Relaxed structures: BiSb3S6

The amount of As in BiSb3S6 was varied, by putting it in place of one Sb atom (site 1 of 3) in cells of 60, 40 and 20 atoms. In each cell the atoms and the lattice relaxed.

BiSb3S6 (P21/m), relaxed in HSEsol (our DFT code):
{"group": "P2_1/m", "cell": {"a": 11.247, "b": 3.836, "c": 11.537, "beta": 100.53}, "sites": [["Bi", "2e", 0.18, 0.75, 0.016], ["S", "2e", 0.0408, 0.25, 0.8858], ["S", "2e", 0.1238, 0.75, 0.4493], ["S", "2e", 0.215, 0.25, 0.2235], ["S", "2e", 0.2692, 0.75, 0.7978], ["S", "2e", 0.3797, 0.25, 0.5557], ["S", "2e", 0.3845, 0.25, 0.0446], ["Sb", "2e", 0.033, 0.25, 0.3056], ["Sb", "2e", 0.3404, 0.75, 0.4117], ["Sb", "2e", 0.4191, 0.25, 0.843]]}

BiSb3S6 (P21/m), relaxed in LDA (CP2K):
{"group": "P2_1/m", "cell": {"a": 11.206, "b": 3.858, "c": 11.284, "beta": 102.48}, "sites": [["Bi", "2e", 0.1812, 0.75, 0.0172], ["S", "2e", 0.0368, 0.25, 0.8817], ["S", "2e", 0.1255, 0.75, 0.4683], ["S", "2e", 0.2212, 0.25, 0.2354], ["S", "2e", 0.2614, 0.75, 0.7948], ["S", "2e", 0.3868, 0.25, 0.0563], ["S", "2e", 0.3924, 0.25, 0.572], ["Sb", "2e", 0.0331, 0.25, 0.3174], ["Sb", "2e", 0.3436, 0.75, 0.417], ["Sb", "2e", 0.4174, 0.25, 0.8439]]}

As substituting for Sb (site 1 of 3) in BiSb3S6 (P21/m), 5.56% As, relaxed in HSE06 (our DFT code):
60
Lattice="-11.5182 0 -0.1846 2.6878 0 -11.6787 0 -11.5532 0" pbc="T T T"
Bi -6.753 -8.665 -11.663
Bi -6.844 -4.859 -11.594
Bi -6.844 -0.917 -11.594
S -4.516 -10.581 -11.281
S -4.516 -6.749 -11.281
S -4.465 -2.888 -11.244
S 1.972 -8.665 -10.414
S 1.97 -4.801 -10.394
S 1.97 -0.976 -10.394
Sb -2.427 -8.665 -9.975
Sb -2.453 -4.789 -10.001
Sb -2.453 -0.988 -10.001
S -0.852 -10.596 -9.426
S -0.852 -6.734 -9.426
S -0.881 -2.888 -9.428
S -6.888 -10.603 -9.264
S -6.888 -6.727 -9.264
S -6.893 -2.888 -9.169
Sb -9.142 -10.586 -8.438
Sb -9.142 -6.744 -8.438
Sb -9.173 -2.888 -8.38
Sb -6.059 -4.846 -7.013
Sb -6.059 -0.93 -7.013
As -6.181 -8.665 -6.813
S -8.508 -8.665 -6.713
S -8.567 -4.835 -6.702
S -8.567 -0.941 -6.702
S -2.875 -8.665 -6.565
S -2.902 -4.824 -6.541
S -2.902 -0.952 -6.541
S -5.98 -10.449 -5.364
S -5.98 -6.881 -5.364
S -5.928 -2.888 -5.38
S -0.288 -10.591 -5.145
S -0.288 -6.738 -5.145
S -0.293 -2.888 -5.146
Sb -2.832 -10.564 -4.927
Sb -2.832 -6.766 -4.927
Sb -2.851 -2.888 -4.914
Sb 0.316 -8.665 -3.485
Sb 0.331 -4.805 -3.46
Sb 0.331 -0.972 -3.46
S -1.915 -8.665 -2.599
S -1.913 -4.812 -2.592
S -1.913 -0.964 -2.592
S -7.962 -8.665 -2.438
S -7.945 -4.801 -2.426
S -7.945 -0.976 -2.426
Sb -6.383 -10.605 -1.882
Sb -6.383 -6.725 -1.882
Sb -6.359 -2.888 -1.855
S -10.777 -2.888 -1.452
S -10.76 -10.602 -1.433
S -10.76 -6.728 -1.433
S -4.272 -8.665 -0.577
S -4.291 -4.829 -0.594
S -4.291 -0.948 -0.594
Bi -1.948 -2.888 -0.326
Bi -2.057 -10.582 -0.205
Bi -2.057 -6.748 -0.205

As substituting for Sb (site 1 of 3) in BiSb3S6 (P21/m), 5.56% As, relaxed in PBEsol (our DFT code):
60
Lattice="-11.3019 0 -0.1132 2.6969 0 -11.0862 0 -11.5648 0" pbc="T T T"
Bi -6.593 -4.832 -10.951
Bi -6.593 -0.95 -10.951
Bi -6.573 -8.674 -10.95
S -4.36 -10.598 -10.548
S -4.36 -6.749 -10.548
S -4.372 -2.891 -10.533
S 1.992 -8.674 -9.806
S 1.989 -4.817 -9.793
S 1.989 -0.966 -9.793
Sb -2.392 -8.674 -9.409
Sb -2.392 -4.814 -9.417
Sb -2.392 -0.968 -9.417
S -0.77 -10.603 -8.874
S -0.77 -6.744 -8.874
S -0.773 -2.891 -8.876
S -6.701 -10.594 -8.568
S -6.701 -6.753 -8.568
S -6.729 -2.891 -8.539
Sb -9.031 -10.598 -7.772
Sb -9.031 -6.75 -7.772
Sb -9.074 -2.891 -7.729
Sb -5.911 -4.849 -6.532
Sb -5.911 -0.933 -6.532
As -6.004 -8.674 -6.378
S -2.97 -8.674 -6.399
S -2.919 -4.827 -6.377
S -2.919 -0.956 -6.377
S -8.364 -8.674 -6.058
S -8.457 -4.829 -6.046
S -8.457 -0.953 -6.046
S -0.186 -10.594 -5.147
S -0.186 -6.754 -5.147
S -0.177 -2.891 -5.148
S -5.754 -10.46 -4.87
S -5.754 -6.887 -4.87
S -5.708 -2.891 -4.827
Sb -2.753 -10.573 -4.71
Sb -2.753 -6.774 -4.71
Sb -2.766 -2.891 -4.687
Sb 0.458 -8.674 -3.456
Sb 0.45 -4.816 -3.463
Sb 0.45 -0.966 -3.463
S -1.855 -8.674 -2.606
S -1.863 -4.818 -2.603
S -1.863 -0.965 -2.603
S -7.815 -8.674 -2.315
S -7.816 -4.821 -2.323
S -7.816 -0.962 -2.323
Sb -6.19 -10.601 -1.789
Sb -6.19 -6.747 -1.789
Sb -6.198 -2.891 -1.784
S -10.564 -10.599 -1.39
S -10.564 -6.749 -1.39
S -10.563 -2.891 -1.393
S -4.214 -8.674 -0.66
S -4.215 -4.817 -0.661
S -4.215 -0.965 -0.661
Bi -1.982 -2.891 -0.268
Bi -2.001 -10.603 -0.245
Bi -2.001 -6.744 -0.245

As substituting for Sb (site 1 of 3) in BiSb3S6 (P21/m), 5.56% As, relaxed in r2SCAN (our DFT code):
60
Lattice="-11.4929 0 -0.266 2.5972 0 -11.5463 0 -11.6092 0" pbc="T T T"
Bi -6.823 -8.707 -11.608
Bi -6.882 -4.875 -11.57
Bi -6.882 -0.93 -11.57
S -4.584 -10.638 -11.21
S -4.584 -6.776 -11.21
S -4.562 -2.902 -11.183
S 1.879 -8.707 -10.255
S 1.871 -4.827 -10.252
S 1.871 -0.977 -10.252
Sb -2.56 -8.707 -9.869
Sb -2.569 -4.819 -9.879
Sb -2.569 -0.986 -9.879
S -0.974 -10.646 -9.293
S -0.974 -6.768 -9.293
S -0.99 -2.902 -9.292
S -6.956 -10.66 -9.179
S -6.956 -6.754 -9.179
S -6.959 -2.902 -9.085
Sb -9.223 -10.638 -8.358
Sb -9.223 -6.776 -8.358
Sb -9.249 -2.902 -8.276
Sb -6.104 -4.872 -6.985
Sb -6.104 -0.932 -6.985
As -6.237 -8.707 -6.754
S -8.583 -8.707 -6.621
S -2.919 -8.707 -6.551
S -8.625 -4.854 -6.603
S -8.625 -0.951 -6.603
S -2.943 -4.848 -6.535
S -2.943 -0.956 -6.535
S -6.011 -10.5 -5.31
S -6.011 -6.914 -5.31
S -5.942 -2.902 -5.331
S -0.295 -10.647 -5.192
S -0.295 -6.767 -5.192
S -0.304 -2.902 -5.187
Sb -2.856 -10.612 -4.905
Sb -2.856 -6.801 -4.905
Sb -2.904 -2.902 -4.906
Sb 0.339 -8.707 -3.528
Sb 0.341 -4.824 -3.505
Sb 0.341 -0.981 -3.505
S -1.902 -8.707 -2.634
S -1.907 -4.839 -2.611
S -1.907 -0.965 -2.611
S -7.903 -8.707 -2.513
S -7.894 -4.832 -2.514
S -7.894 -0.973 -2.514
Sb -6.314 -10.65 -1.944
Sb -6.314 -6.764 -1.944
Sb -6.311 -2.902 -1.926
S -10.728 -10.645 -1.531
S -10.728 -6.769 -1.531
S -10.736 -2.902 -1.547
S -4.271 -8.707 -0.606
S -4.279 -4.846 -0.612
S -4.279 -0.959 -0.612
Bi -1.974 -2.902 -0.3
Bi -2.047 -10.644 -0.21
Bi -2.047 -6.77 -0.21

As substituting for Sb (site 1 of 3) in BiSb3S6 (P21/m), 5.56% As, relaxed in HSEsol (our DFT code):
60
Lattice="-11.2511 0 -0.3135 2.4881 0 -11.2691 0 -11.4675 0" pbc="T T T"
Bi -6.758 -8.601 -11.324
Bi -6.766 -4.795 -11.336
Bi -6.766 -0.939 -11.336
S -4.532 -10.512 -10.964
S -4.532 -6.689 -10.964
S -4.534 -2.867 -10.959
S 1.771 -8.601 -9.994
S 1.771 -4.776 -9.982
S 1.771 -0.957 -9.982
Sb -2.597 -8.601 -9.626
Sb -2.595 -4.774 -9.627
Sb -2.595 -0.96 -9.627
S -1.017 -10.514 -9.069
S -1.017 -6.687 -9.069
S -1.019 -2.867 -9.065
S -6.866 -10.511 -8.987
S -6.866 -6.69 -8.987
S -6.867 -2.867 -8.939
Sb -9.127 -10.513 -8.171
Sb -9.127 -6.688 -8.171
Sb -9.143 -2.867 -8.123
Sb -5.992 -4.815 -6.86
Sb -5.992 -0.918 -6.86
As -6.136 -8.601 -6.671
S -8.448 -8.601 -6.469
S -8.493 -4.791 -6.468
S -8.493 -0.943 -6.468
S -2.907 -8.601 -6.424
S -2.913 -4.787 -6.398
S -2.913 -0.946 -6.398
S -5.906 -10.379 -5.219
S -5.906 -6.822 -5.219
S -5.852 -2.867 -5.219
S -0.289 -10.512 -5.102
S -0.289 -6.69 -5.102
S -0.299 -2.867 -5.101
Sb -2.818 -10.483 -4.781
Sb -2.818 -6.718 -4.781
Sb -2.852 -2.867 -4.769
Sb 0.388 -8.601 -3.454
Sb 0.374 -4.77 -3.447
Sb 0.374 -0.964 -3.447
S -1.856 -8.601 -2.58
S -1.869 -4.779 -2.571
S -1.869 -0.955 -2.571
S -7.731 -8.601 -2.505
S -7.729 -4.779 -2.518
S -7.729 -0.954 -2.518
Sb -6.15 -10.51 -1.961
Sb -6.15 -6.692 -1.961
Sb -6.155 -2.867 -1.959
S -10.502 -10.512 -1.577
S -10.502 -6.69 -1.577
S -10.505 -2.867 -1.581
S -4.2 -8.601 -0.625
S -4.201 -4.778 -0.622
S -4.201 -0.955 -0.622
Bi -1.989 -10.516 -0.251
Bi -1.989 -6.685 -0.251
Bi -1.974 -2.867 -0.269

As substituting for Sb (site 1 of 3) in BiSb3S6 (P21/m), 5.56% As, relaxed in LDA (CP2K):
60
Lattice="-11.2021 0 -0.1114 2.6767 0 -10.9562 0 -11.5454 0" pbc="T T T"
Bi -6.508 -8.659 -10.866
Bi -6.526 -4.82 -10.851
Bi -6.526 -0.953 -10.851
S -4.322 -10.583 -10.408
S -4.322 -6.735 -10.408
S -4.34 -2.886 -10.383
S 1.987 -8.659 -9.663
S 1.977 -4.812 -9.654
S 1.977 -0.961 -9.654
Sb -2.391 -8.659 -9.292
Sb -2.386 -4.808 -9.296
Sb -2.386 -0.965 -9.296
S -0.762 -10.582 -8.731
S -0.762 -6.736 -8.731
S -0.764 -2.886 -8.736
S -6.61 -10.555 -8.401
S -6.61 -6.763 -8.401
S -6.66 -2.886 -8.404
Sb -8.948 -10.57 -7.593
Sb -8.948 -6.748 -7.593
Sb -9.006 -2.886 -7.555
Sb -5.823 -4.845 -6.451
Sb -5.823 -0.927 -6.451
S -3.024 -8.659 -6.366
As -5.894 -8.659 -6.334
S -2.911 -4.819 -6.342
S -2.911 -0.954 -6.342
S -8.278 -8.659 -5.899
S -8.386 -4.819 -5.888
S -8.386 -0.954 -5.888
S -0.183 -10.571 -5.18
S -0.183 -6.747 -5.18
S -0.164 -2.886 -5.174
S -5.69 -10.44 -4.78
S -5.69 -6.878 -4.78
Sb -2.769 -10.556 -4.65
Sb -2.769 -6.762 -4.65
S -5.635 -2.886 -4.713
Sb -2.774 -2.886 -4.623
Sb 0.46 -8.659 -3.497
Sb 0.453 -4.812 -3.504
Sb 0.453 -0.961 -3.504
S -1.853 -8.659 -2.622
S -1.863 -4.813 -2.616
S -1.863 -0.96 -2.616
S -7.739 -8.659 -2.328
S -7.746 -4.81 -2.331
S -7.746 -0.963 -2.331
Sb -6.109 -10.585 -1.781
Sb -6.109 -6.734 -1.781
Sb -6.123 -2.886 -1.77
S -10.475 -10.58 -1.401
S -10.475 -6.738 -1.401
S -10.468 -2.886 -1.403
S -4.178 -8.659 -0.677
S -4.17 -4.811 -0.674
S -4.17 -0.962 -0.674
Bi -1.977 -10.587 -0.21
Bi -1.977 -6.731 -0.21
Bi -1.96 -2.886 -0.234

As substituting for Sb (site 1 of 3) in BiSb3S6 (P21/m), 8.33% As, relaxed in HSE06 (our DFT code):
40
Lattice="0 -7.7065 0 11.6762 0 0.1206 -2.7883 3.8532 11.726" pbc="T T T"
Bi 2.493 -4.817 0.052
S 4.358 -6.713 0.547
S 4.358 -2.92 0.547
Bi 1.785 -0.963 0.557
S 10.929 -4.817 1.308
S 10.915 -0.963 1.496
Sb 6.571 -4.817 1.83
Sb 6.505 -0.963 1.876
S 8.09 -6.796 2.389
S 8.09 -2.837 2.389
S 1.94 -6.752 2.663
S 1.94 -2.882 2.663
Sb -0.334 -2.896 3.467
Sb -0.334 0.969 3.467
Sb 2.76 -0.963 4.846
As 2.621 -4.817 5.089
S 0.303 -4.817 5.186
S 0.214 -0.963 5.154
S 5.996 -4.817 5.252
S 5.84 -0.963 5.27
S 2.833 -3.001 6.499
S 2.833 1.075 6.499
S 8.57 -2.843 6.691
S 8.57 0.916 6.691
Sb 6.075 -2.918 6.88
Sb 6.075 0.991 6.88
Sb 9.166 -0.963 8.241
Sb 9.316 -4.817 8.709
S 6.963 -0.963 9.305
S 6.955 2.89 9.26
S 0.827 -0.963 9.399
S 0.931 2.89 9.373
Sb 2.478 -2.962 9.999
Sb 2.478 1.035 9.999
S -2.075 -2.983 10.469
S -2.075 1.057 10.469
S 4.315 2.89 11.231
S 4.612 -0.963 11.279
Bi 6.936 -2.814 11.508
Bi 6.936 0.888 11.508

As substituting for Sb (site 1 of 3) in BiSb3S6 (P21/m), 8.33% As, relaxed in PBEsol (our DFT code):
40
Lattice="0 -7.7028 0 11.2965 0 0.0894 -2.7193 3.8514 11.0775" pbc="T T T"
Bi 2.058 -4.814 0.203
Bi 1.999 -0.963 0.293
S 4.246 -6.736 0.646
S 4.246 -2.893 0.646
S 10.618 -4.814 1.371
S 10.587 -0.963 1.392
Sb 6.21 -4.814 1.775
Sb 6.228 -0.963 1.77
S 7.841 -6.743 2.309
S 7.841 -2.885 2.309
S 1.91 -6.744 2.655
S 1.91 -2.884 2.655
Sb -0.435 -2.897 3.432
Sb -0.435 0.971 3.432
Sb 2.646 -0.963 4.608
As 2.599 -4.814 4.845
S 5.603 -4.814 4.779
S 5.652 -0.963 4.788
S 0.229 -4.814 5.149
S 0.126 -0.963 5.147
S 8.391 -2.893 6.022
S 8.391 0.967 6.022
S 2.842 -3.014 6.325
S 2.842 1.089 6.325
Sb 5.81 -2.909 6.463
Sb 5.81 0.983 6.463
Sb 9.041 -4.814 7.715
Sb 9.015 -0.963 7.7
S 6.71 -0.963 8.576
S 6.725 2.889 8.568
S 0.769 -0.963 8.845
S 0.764 2.889 8.881
Sb 2.392 -2.901 9.391
Sb 2.392 0.976 9.391
S -1.976 -2.895 9.802
S -1.976 0.969 9.802
S 4.379 -0.963 10.523
S 4.367 2.889 10.506
Bi 6.588 -2.879 10.908
Bi 6.588 0.953 10.908

As substituting for Sb (site 1 of 3) in BiSb3S6 (P21/m), 8.33% As, relaxed in r2SCAN (our DFT code):
40
Lattice="0 -7.7382 0 11.4925 0 0.2419 -2.6207 3.8691 11.5406" pbc="T T T"
Bi 2.216 -4.836 0.084
Bi 1.913 -0.967 0.354
S 4.314 -6.744 0.591
S 4.314 -2.929 0.591
S 10.793 -4.836 1.515
S 10.759 -0.967 1.571
Sb 6.332 -4.836 1.917
Sb 6.35 -0.967 1.94
S 7.919 -6.79 2.501
S 7.919 -2.882 2.501
S 1.945 -6.806 2.693
S 1.945 -2.867 2.693
Sb -0.343 -2.914 3.483
Sb -0.343 0.98 3.483
Sb 2.731 -0.967 4.735
As 2.658 -4.836 5.075
S 0.306 -4.836 5.218
S 5.959 -4.836 5.228
S 0.238 -0.967 5.203
S 5.91 -0.967 5.248
S 2.892 -3.021 6.477
S 2.892 1.086 6.477
S 8.565 -2.892 6.608
S 8.565 0.958 6.608
Sb 5.985 -2.924 6.865
Sb 5.985 0.99 6.865
Sb 9.189 -0.967 8.225
Sb 9.24 -4.836 8.348
S 0.978 -0.967 9.247
S 6.965 -0.967 9.198
S 6.969 2.902 9.185
S 1.001 2.902 9.29
Sb 2.586 -2.943 9.853
Sb 2.586 1.008 9.853
S -1.86 -2.935 10.269
S -1.86 1.001 10.269
S 4.629 -0.967 11.192
S 4.529 2.902 11.162
Bi 6.883 -2.866 11.518
Bi 6.883 0.931 11.518

As substituting for Sb (site 1 of 3) in BiSb3S6 (P21/m), 8.33% As, relaxed in HSEsol (our DFT code):
40
Lattice="0 -7.6347 0 11.2516 0 0.2971 -2.5049 3.8174 11.2674" pbc="T T T"
Bi 2.071 -4.772 0.184
Bi 1.957 -0.954 0.307
S 4.238 -6.671 0.611
S 4.238 -2.872 0.611
S 10.561 -4.772 1.572
S 10.536 -0.954 1.601
Sb 6.169 -4.772 1.947
Sb 6.186 -0.954 1.952
S 7.754 -6.687 2.508
S 7.754 -2.857 2.508
S 1.911 -6.696 2.634
S 1.911 -2.847 2.634
Sb -0.367 -2.871 3.419
Sb -0.367 0.962 3.419
Sb 2.718 -0.954 4.653
As 2.633 -4.772 4.932
S 0.314 -4.772 5.128
S 5.835 -4.772 5.141
S 0.248 -0.954 5.115
S 5.822 -0.954 5.162
S 2.862 -2.977 6.351
S 2.862 1.068 6.351
S 8.445 -2.861 6.464
S 8.445 0.952 6.464
Sb 5.897 -2.883 6.776
Sb 5.897 0.974 6.776
Sb 9.136 -4.772 8.128
Sb 9.108 -0.954 8.094
S 1.02 -0.954 9.048
S 6.878 -0.954 9.007
S 6.889 2.863 8.998
S 1.021 2.863 9.073
Sb 2.602 -2.881 9.61
Sb 2.602 0.973 9.61
S -1.751 -2.874 10.005
S -1.751 0.965 10.005
S 4.537 2.863 10.941
S 4.566 -0.954 10.956
Bi 6.772 -2.848 11.298
Bi 6.772 0.939 11.298

As substituting for Sb (site 1 of 3) in BiSb3S6 (P21/m), 8.33% As, relaxed in LDA (CP2K):
40
Lattice="0 -7.688 0 11.1934 0 0.0797 -2.706 3.844 10.9486" pbc="T T T"
Bi 2.044 -4.805 0.164
Bi 1.974 -0.961 0.262
S 4.202 -6.722 0.659
S 4.202 -2.888 0.659
S 10.526 -4.805 1.37
S 10.495 -0.961 1.396
Sb 6.128 -4.805 1.754
Sb 6.153 -0.961 1.752
S 7.768 -6.731 2.313
S 7.768 -2.879 2.313
S 1.917 -6.708 2.683
S 1.917 -2.902 2.683
Sb -0.436 -2.897 3.484
Sb -0.436 0.975 3.484
Sb 2.66 -0.961 4.568
S 5.466 -4.805 4.671
S 5.569 -0.961 4.68
As 2.625 -4.805 4.76
S 0.227 -4.805 5.182
S 0.116 -0.961 5.176
S 8.314 -2.891 5.843
S 8.314 0.969 5.843
S 2.824 -3.016 6.292
S 2.824 1.094 6.292
Sb 5.713 -2.905 6.386
Sb 5.713 0.983 6.386
Sb 8.962 -4.805 7.531
Sb 8.926 -0.961 7.512
S 6.619 -0.961 8.416
S 6.641 2.883 8.407
S 0.752 -0.961 8.698
S 0.746 2.883 8.751
Sb 2.382 -2.896 9.27
Sb 2.382 0.974 9.27
S -1.973 -2.893 9.658
S -1.973 0.971 9.658
S 4.331 -0.961 10.37
S 4.321 2.883 10.35
Bi 6.522 -2.873 10.809
Bi 6.522 0.951 10.809

As substituting for Sb (site 1 of 3) in BiSb3S6 (P21/m), 16.7% As, relaxed in HSE06 (our DFT code) (doubtful):
20
Lattice="0 -3.8145 0 -11.5495 0 -0.1142 2.7634 0 -11.6749" pbc="T T T"
Bi -6.754 -0.954 -11.475
S -4.419 -2.861 -11.234
S 2.097 -0.954 -10.36
Sb -2.342 -0.954 -9.936
S -0.759 -2.861 -9.369
S -6.79 -2.861 -9.143
Sb -9.091 -2.861 -8.418
As -6.205 -0.954 -6.857
S -8.474 -0.954 -6.629
S -2.906 -0.954 -6.59
S -5.945 -2.861 -5.406
S -0.301 -2.861 -5.104
Sb -2.871 -2.861 -4.971
Sb 0.327 -0.954 -3.418
S -1.925 -0.954 -2.536
S -7.991 -0.954 -2.408
Sb -6.422 -2.861 -1.859
S -10.796 -2.861 -1.338
S -4.252 -0.954 -0.546
Bi -2.043 -2.861 -0.293

As substituting for Sb (site 1 of 3) in BiSb3S6 (P21/m), 16.7% As, relaxed in PBEsol (our DFT code):
20
Lattice="0 -3.8306 0 -11.2879 0 0.0014 2.8075 0 -11.0518" pbc="T T T"
Bi -6.422 -0.958 -10.809
S -4.214 -2.873 -10.435
S 2.158 -0.958 -9.745
Sb -2.234 -0.958 -9.333
S -0.606 -2.873 -8.801
S -6.512 -2.873 -8.313
Sb -8.887 -2.873 -7.629
S -3.022 -0.958 -6.384
As -5.969 -0.958 -6.331
S -8.293 -0.958 -5.887
S -0.191 -2.873 -5.157
S -5.709 -2.873 -4.81
Sb -2.815 -2.873 -4.709
Sb 0.435 -0.958 -3.476
S -1.861 -0.958 -2.571
S -7.813 -0.958 -2.232
Sb -6.173 -2.873 -1.728
S -10.527 -2.873 -1.265
S -4.184 -0.958 -0.628
Bi -1.964 -2.873 -0.261

As substituting for Sb (site 1 of 3) in BiSb3S6 (P21/m), 16.7% As, relaxed in r2SCAN (our DFT code):
20
Lattice="0 -3.836 0 -11.5049 0 -0.2108 2.6537 0 -11.5364" pbc="T T T"
Bi -6.803 -0.959 -11.446
S -4.496 -2.877 -11.179
S 1.986 -0.959 -10.202
Sb -2.482 -0.959 -9.823
S -0.896 -2.877 -9.235
S -6.851 -2.877 -9.063
Sb -9.169 -2.877 -8.347
As -6.268 -0.959 -6.809
S -2.963 -0.959 -6.572
S -8.546 -0.959 -6.541
S -5.974 -2.877 -5.35
S -0.313 -2.877 -5.15
Sb -2.918 -2.877 -4.95
Sb 0.347 -0.959 -3.471
S -1.906 -0.959 -2.558
S -7.915 -0.959 -2.507
Sb -6.339 -2.877 -1.945
S -10.732 -2.877 -1.452
S -4.238 -0.959 -0.575
Bi -2.036 -2.877 -0.297

As substituting for Sb (site 1 of 3) in BiSb3S6 (P21/m), 16.7% As, relaxed in HSEsol (our DFT code):
20
Lattice="0 -3.7945 0 -11.2657 0 -0.2289 2.5752 0 -11.236" pbc="T T T"
Bi -6.659 -0.949 -11.186
S -4.424 -2.846 -10.879
S 1.909 -0.949 -9.931
Sb -2.474 -0.949 -9.554
S -0.89 -2.846 -8.997
S -6.729 -2.846 -8.8
Sb -9.033 -2.846 -8.091
As -6.129 -0.949 -6.657
S -2.965 -0.949 -6.417
S -8.399 -0.949 -6.341
S -5.872 -2.846 -5.2
S -0.311 -2.846 -5.089
Sb -2.876 -2.846 -4.795
Sb 0.375 -0.949 -3.44
S -7.751 -0.949 -2.456
S -1.861 -0.949 -2.534
Sb -6.166 -2.846 -1.926
S -10.499 -2.846 -1.475
S -4.174 -0.949 -0.596
Bi -1.978 -2.846 -0.285

As substituting for Sb (site 1 of 3) in BiSb3S6 (P21/m), 16.7% As, relaxed in LDA (CP2K):
20
Lattice="0 -3.825 0 -11.1766 0 0.0493 2.832 0 -10.9247" pbc="T T T"
Bi -6.293 -0.956 -10.71
S -4.132 -2.869 -10.25
S 2.202 -0.956 -9.605
Sb -2.173 -0.956 -9.21
S -0.541 -2.869 -8.658
S -6.361 -2.869 -8.065
Sb -8.753 -2.869 -7.369
S -3.075 -0.956 -6.361
As -5.83 -0.956 -6.21
S -8.192 -0.956 -5.658
S -0.155 -2.869 -5.228
S -5.611 -2.869 -4.636
Sb -2.818 -2.869 -4.65
Sb 0.437 -0.956 -3.552
S -1.861 -0.956 -2.612
S -7.734 -0.956 -2.207
Sb -6.078 -2.869 -1.678
S -10.426 -2.869 -1.251
S -4.133 -0.956 -0.638
Bi -1.919 -2.869 -0.208
